Monoclinic Sr2Zn2In2GaSn3 from first principles

Sr2Zn2In2GaSn3 was built from SrZnInGa2 (Imm2) by replacing 75% of the Ga by Cd in an ordered pattern, then replacing Cd by Sn.

Method
Our DFT code relaxed the cell in r2SCAN, with our DFT code's soft PAW datasets, plane waves to 500 eV, Gaussian smearing of 0.1 eV. A copy was also relaxed with PBEsol (our DFT code), the machine-learned potential PET-OMat-S and N12 (VASP).

Computing times, on virtual CPUs of a shared AMD EPYC server
Method | k-points | One run
r2SCAN (our DFT code) | 5×5×5 | 2.4 min on 1 CPU
PBEsol (our DFT code) | 5×5×5 | 79 s on 1 CPU
N12 (VASP) | 5×5×5 | not given
r2SCAN+rVV10 (our DFT code) | 5×5×5 | 87 s on 1 CPU
HSE06 (our DFT code) | 5×5×5 | 1.9 min on 6 CPUs
PET-OMat-S | n/a | under 1 s on 1 CPU
One run is the wall time to compute the 10-atom cell from scratch, at fixed geometry with those k-points, plus any analysis of its bands, orbitals and charges, which differs between methods.

N12 is a nonseparable gradient functional of the Minnesota family, fitted to molecules and solids. The density of states is a broadened average over interpolated bands, and can be 20% or more from the value at the Fermi level itself.

Structure
{"space_group": "C2 (No. 5)", "abc_angstrom": [6.782, 11.289, 6.809], "angles": [90, 94.76, 90], "sites": [["Zn", "4c", 0.2358, 0.879, 0.2367], ["Sn", "4c", 0.2385, 0.1456, 0.7607], ["Sn", "2b", 0, 0.4992, 0.5], ["Ga", "2a", 0, 0.0008, 0], ["Sr", "4c", 0.255, 0.2438, 0.2501], ["In", "2b", 0, 0.9834, 0.5], ["In", "2a", 0, 0.4828, 0]]}

Stability
At 0 K, r2SCAN finds no imaginary vibration at the zone centre.

Properties
Property | r2SCAN | PBEsol | PET-OMat-S | N12
Formation energy (eV/atom) | −0.365 | −0.342 | −0.331 | −0.260
Volume per atom (Å³) | 25.98 | 25.30 | 26.93 | 25.30
Bulk modulus (GPa) | n/a | 48 | 40 | n/a
Density of states at E_F (states/eV per atom) | 0.26 | 0.29 | n/a | 0.32
Shear modulus (GPa) | n/a | 17 | 12 | n/a
Debye temperature from elasticity (K) | n/a | 188 | 156 | n/a

It has no band gap in r2SCAN. It has none in HSE06 either.